Relaxed structures: SrCaGe

Films of SrCaGe with (110) faces were cut to different thicknesses. Each has the bulk's composition, and bare surfaces. The in-plane lattice was held at the bulk's, and all atoms relaxed.

SrCaGe (F-43m), relaxed in PBEsol (GPAW):
{"group": "F-43m", "cell": {"a": 7.362}, "sites": [["Ca", "4b", 0, 0, 0.5], ["Ge", "4c", 0.25, 0.25, 0.25], ["Sr", "4a", 0, 0, 0]]}

The (110) surface of SrCaGe (F-43m), 5.2 Å film, relaxed in r2SCAN (VASP):
6
Lattice="7.4236 0 0 0 5.2493 0 0 0 15.6028" pbc="T T F"
Sr 3.81 2.625 6.273
Ge 5.65 0 6.778
Ca 7.243 2.625 6.785
Ca 3.531 0 8.818
Ge 1.938 2.625 8.825
Sr 0.098 0 9.33

The (110) surface of SrCaGe (F-43m), 5.2 Å film, relaxed in PBEsol (GPAW):
6
Lattice="7.3619 0 0 0 5.2056 0 0 0 15.6028" pbc="T T F"
Sr 3.765 2.603 6.281
Ge 5.609 0 6.776
Ca 7.191 2.603 6.788
Ca 3.51 0 8.815
Ge 1.928 2.603 8.827
Sr 0.084 0 9.322

The (110) surface of SrCaGe (F-43m), 7.8 Å film, relaxed in r2SCAN (VASP):
9
Lattice="7.4236 0 0 0 5.2493 0 0 0 18.2057" pbc="T T F"
Sr 3.712 2.625 6.377
Ge 5.602 0 6.584
Ca 7.153 2.625 6.702
Sr 0.184 0 9.103
Ca 3.905 0 9.103
Ge 1.95 2.625 9.103
Ca 7.153 2.625 11.504
Ge 5.602 0 11.622
Sr 3.712 2.625 11.829

The (110) surface of SrCaGe (F-43m), 7.8 Å film, relaxed in PBEsol (GPAW):
9
Lattice="7.3619 0 0 0 5.2056 0 0 0 18.2057" pbc="T T F"
Sr 3.667 2.603 6.399
Ge 5.556 0 6.596
Ca 7.105 2.603 6.71
Sr 0.182 0 9.103
Ca 3.873 0 9.103
Ge 1.939 2.603 9.103
Ca 7.105 2.603 11.495
Ge 5.556 0 11.61
Sr 3.667 2.603 11.806

The (110) surface of SrCaGe (F-43m), 10.4 Å film, relaxed in r2SCAN (VASP):
12
Lattice="7.4236 0 0 0 5.2493 0 0 0 20.8085" pbc="T T F"
Sr 3.73 2.625 6.316
Ge 5.596 0 6.632
Ca 7.177 2.625 6.729
Ca 3.77 0 9.005
Ge 1.916 2.625 8.97
Sr 0.082 0 9.205
Sr 3.794 2.625 11.604
Ge 5.628 0 11.839
Ca 0.059 2.625 11.804
Ca 3.465 0 14.08
Ge 1.884 2.625 14.177
Sr 0.018 0 14.493

The (110) surface of SrCaGe (F-43m), 10.4 Å film, relaxed in PBEsol (GPAW):
12
Lattice="7.3619 0 0 0 5.2056 0 0 0 20.8085" pbc="T T F"
Sr 3.686 2.603 6.35
Ge 5.551 0 6.648
Ca 7.118 2.603 6.757
Ca 3.746 0 9.016
Ge 1.903 2.603 8.981
Sr 0.081 0 9.217
Sr 3.762 2.603 11.591
Ge 5.584 0 11.827
Ca 0.065 2.603 11.793
Ca 3.437 0 14.052
Ge 1.87 2.603 14.161
Sr 0.005 0 14.458

The (110) surface of SrCaGe (F-43m), 13.0 Å film, relaxed in r2SCAN (VASP):
15
Lattice="7.4236 0 0 0 5.2493 0 0 0 23.4114" pbc="T T F"
Sr 3.703 2.625 6.33
Ge 5.577 0 6.595
Ca 7.15 2.625 6.696
Ca 3.819 0 9.041
Ge 1.91 2.625 9.01
Sr 0.102 0 9.13
Ge 5.605 0 11.706
Sr 3.719 2.625 11.706
Ca 7.398 2.625 11.706
Sr 0.102 0 14.281
Ca 3.819 0 14.37
Ge 1.91 2.625 14.401
Ca 7.15 2.625 16.716
Ge 5.577 0 16.817
Sr 3.703 2.625 17.081

The (110) surface of SrCaGe (F-43m), 13.0 Å film, relaxed in PBEsol (GPAW):
15
Lattice="7.3619 0 0 0 5.2056 0 0 0 23.4114" pbc="T T F"
Sr 3.661 2.603 6.373
Ge 5.532 0 6.62
Ca 7.092 2.603 6.735
Ge 1.898 2.603 9.029
Ca 3.795 0 9.061
Sr 0.103 0 9.153
Ge 5.556 0 11.706
Sr 3.685 2.603 11.706
Ca 7.333 2.603 11.706
Sr 0.103 0 14.259
Ca 3.795 0 14.35
Ge 1.898 2.603 14.382
Ca 7.092 2.603 16.676
Ge 5.532 0 16.791
Sr 3.661 2.603 17.039
